Relaxed structures: AgBiPCl

A uniaxial stress strained AgBiPCl along [100]. Positive strain is tensile. Indices refer to the conventional cell of the ordered crystal (Pmn21). The atoms and the rest of the lattice relaxed, so that the only stress is the imposed one.

AgBiPCl (Pmn21), relaxed in PBE+D3(BJ):
{"group": "Pmn2_1", "cell": {"a": 4.067, "b": 10.696, "c": 4.258}, "sites": [["Ag", "2a", 0, 0.6425, 0.187], ["Bi", "2a", 0, 0.1218, 0.2391], ["Cl", "2a", 0, 0.4006, 0.2558], ["P", "2a", 0, 0.8653, 0.318]]}

AgBiPCl (Pmn21), -1.5% uniaxial strain along [100], relaxed in PBE+D3(BJ):
{"group": "Pmn2_1", "cell": {"a": 4.007, "b": 10.708, "c": 4.298}, "sites": [["Ag", "2a", 0, 0.6423, 0.1914], ["Bi", "2a", 0, 0.1217, 0.2374], ["Cl", "2a", 0, 0.4003, 0.2552], ["P", "2a", 0, 0.8654, 0.316]]}

AgBiPCl (Pmn21), -0.75% uniaxial strain along [100], relaxed in PBE+D3(BJ):
{"group": "Pmn2_1", "cell": {"a": 4.037, "b": 10.704, "c": 4.277}, "sites": [["Ag", "2a", 0, 0.6424, 0.1895], ["Bi", "2a", 0, 0.1217, 0.2382], ["Cl", "2a", 0, 0.4004, 0.2555], ["P", "2a", 0, 0.8654, 0.3168]]}

AgBiPCl (Pmn21), +0.75% uniaxial strain along [100], relaxed in PBE+D3(BJ):
{"group": "Pmn2_1", "cell": {"a": 4.098, "b": 10.688, "c": 4.24}, "sites": [["Ag", "2a", 0, 0.6427, 0.1844], ["Bi", "2a", 0, 0.1218, 0.2399], ["Cl", "2a", 0, 0.4008, 0.2563], ["P", "2a", 0, 0.8652, 0.3193]]}

AgBiPCl (Pmn21), +1.5% uniaxial strain along [100], relaxed in PBE+D3(BJ):
{"group": "Pmn2_1", "cell": {"a": 4.129, "b": 10.678, "c": 4.223}, "sites": [["Ag", "2a", 0, 0.6429, 0.1815], ["Bi", "2a", 0, 0.1219, 0.2408], ["Cl", "2a", 0, 0.4009, 0.2569], ["P", "2a", 0, 0.8651, 0.3208]]}

AgBiPCl (Pmn21), +1.5% uniaxial strain along [100], other dimensions held, relaxed in PBE+D3(BJ):
{"group": "Pmn2_1", "cell": {"a": 4.129, "b": 10.697, "c": 4.258}, "sites": [["Ag", "2a", 0, 0.6432, 0.1803], ["Bi", "2a", 0, 0.1217, 0.2378], ["Cl", "2a", 0, 0.4011, 0.261], ["P", "2a", 0, 0.8652, 0.3209]]}
